Relaxed structures: In2PAs

In In2PAs, every In atom was replaced by Al or Ga. Each began in the structure of In2PAs, and the atoms and the lattice relaxed within its symmetry.

Ga2PAs (P3m1), relaxed in LDA:
{"group": "P3m1", "cell": {"a": 3.887, "c": 19.035}, "sites": [["As", "1b", "1/3", "2/3", 0.71], ["As", "1c", "2/3", "1/3", 0.0434], ["As", "1c", "2/3", "1/3", 0.5388], ["Ga", "1a", 0, 0, 0.4944], ["Ga", "1a", 0, 0, 0.9991], ["Ga", "1b", "1/3", "2/3", 0.3326], ["Ga", "1b", "1/3", "2/3", 0.8373], ["Ga", "1c", "2/3", "1/3", 0.1706], ["Ga", "1c", "2/3", "1/3", 0.6658], ["P", "1a", 0, 0, 0.3718], ["P", "1a", 0, 0, 0.8764], ["P", "1b", "1/3", "2/3", 0.2097]]}
